Relaxed structures: GdAuIn

Shear strain was applied to GdAuIn between [11-20] and [0001]. The strain is the decrease of the right angle between them, in hundredths of a radian. Only the atoms relaxed in the strained cells.

GdAuIn (P-62m), spin-polarized, relaxed in PBE (VASP):
{"group": "P-62m", "cell": {"a": 7.78, "c": 4.092}, "sites": [["Au", "1b", 0, 0, 0.5], ["Au", "2c", "1/3", "2/3", 0], ["Gd", "3g", 0, 0.407, 0.5], ["In", "3f", 0, 0.7425, 0]]}

GdAuIn (P-62m), +1.5% shear strain between [11-20] and [0001], spin-polarized, relaxed in PBE (VASP):
{"group": "Cm", "cell": {"a": 7.78, "b": 13.475, "c": 4.091, "beta": 90.86}, "sites": [["Au", "2a", 0.4999, 0.5, 0.5], ["Au", "4b", 0, 0.3333, 0], ["Gd", "2a", 0.093, 0.5, 0.5006], ["Gd", "4b", 0.2035, 0.2035, 0.4997], ["In", "2a", 0.2576, 0, 0.0017], ["In", "4b", 0.3712, 0.3712, 0.9991]]}

GdAuIn (P-62m), +3% shear strain between [11-20] and [0001], spin-polarized, relaxed in PBE (VASP):
{"group": "Cm", "cell": {"a": 7.781, "b": 13.475, "c": 4.092, "beta": 91.72}, "sites": [["Au", "2a", 0.4997, 0.5, 0.5], ["Au", "4b", 0.0002, 0.3334, 0], ["Gd", "2a", 0.093, 0.5, 0.501], ["Gd", "4b", 0.2035, 0.2034, 0.4995], ["In", "2a", 0.2575, 0, 0.0034], ["In", "4b", 0.3712, 0.3711, 0.9983]]}

GdAuIn (P-62m), +4.5% shear strain between [11-20] and [0001], spin-polarized, relaxed in PBE (VASP):
{"group": "Cm", "cell": {"a": 7.782, "b": 13.475, "c": 4.092, "beta": 92.58}, "sites": [["Au", "2a", 0.4993, 0.5, 0.4999], ["Au", "4b", 0.0003, 0.3335, 0.0001], ["Gd", "2a", 0.093, 0.5, 0.5017], ["Gd", "4b", 0.2035, 0.2034, 0.4992], ["In", "2a", 0.2573, 0, 0.0051], ["In", "4b", 0.3713, 0.371, 0.9974]]}
